Crystal record: Li3MgV2Pd18 (I4mm)

This crystal was derived from Mg2WPd9 (P4/mmm) by replacing 75% of the Mg by Li in an ordered pattern, then replacing W by V.

The geometry is from r2SCAN (our DFT code, 500 eV cutoff) under symmetry constraints. Values from PBEsol (our DFT code) and the machine-learned potential SevenNet-0 follow a separate relaxation.

Computing times, on virtual CPUs of a shared AMD EPYC server
Method | k-points | One run
r2SCAN (our DFT code) | 6×6×6 | 2 min on 8 CPUs
r2SCAN (VASP) | 6×6×6 | not given
PBEsol (our DFT code) | 6×6×6 | 4.3 min on 2 CPUs
r2SCAN+rVV10 (our DFT code) | 6×6×6 | 3.6 min on 4 CPUs
SevenNet-0 | n/a | under 1 s on 1 CPU
One run is the wall time to compute the 24-atom cell from scratch, at fixed geometry with those k-points, plus any analysis of its bands, orbitals and charges, which differs between methods.

r2SCAN tends to overstate a metal's moments. The density of states is a broadened average over interpolated bands, and can be 20% or more from the value at the Fermi level itself. The spins were started parallel, and another order may lie lower.

Property | r2SCAN | PBEsol | SevenNet-0
Formation energy (eV/atom) | −0.302 | −0.290 | −0.330
Spin moment per atom (μB) | 0.09 | 0.00 | n/a
Volume per atom (Å³) | 14.56 | 14.16 | 14.97
Bulk modulus (GPa) | n/a | n/a | 130
Density of states within 0.4 eV of E_F (states/eV per atom) | 0.90 | 0.94 | n/a

It has no band gap in r2SCAN, and the states at the Fermi level are mainly Pd d.

At 0 K, SevenNet-0 finds no imaginary vibration at the zone centre.

Tetragonal, I4mm (No. 107), with a = 5.486 Å, c = 23.222 Å
Li 2a (0, 0, 0.1669), 2a (0, 0, 0.6680), 2a (0, 0, 0.3318)
Mg 2a (0, 0, 0.8320)
Pd 4b (0, 1/2, 0.0008), 8c (0.249, 0.249, 0.2488), 4b (0, 1/2, 0.1656), 4b (0, 1/2, 0.3336), 8c (0.250, 0.250, 0.0824), 8c (0.250, 0.250, 0.4189)
V 2a (0, 0, 0.0002), 2a (0, 0, 0.5009)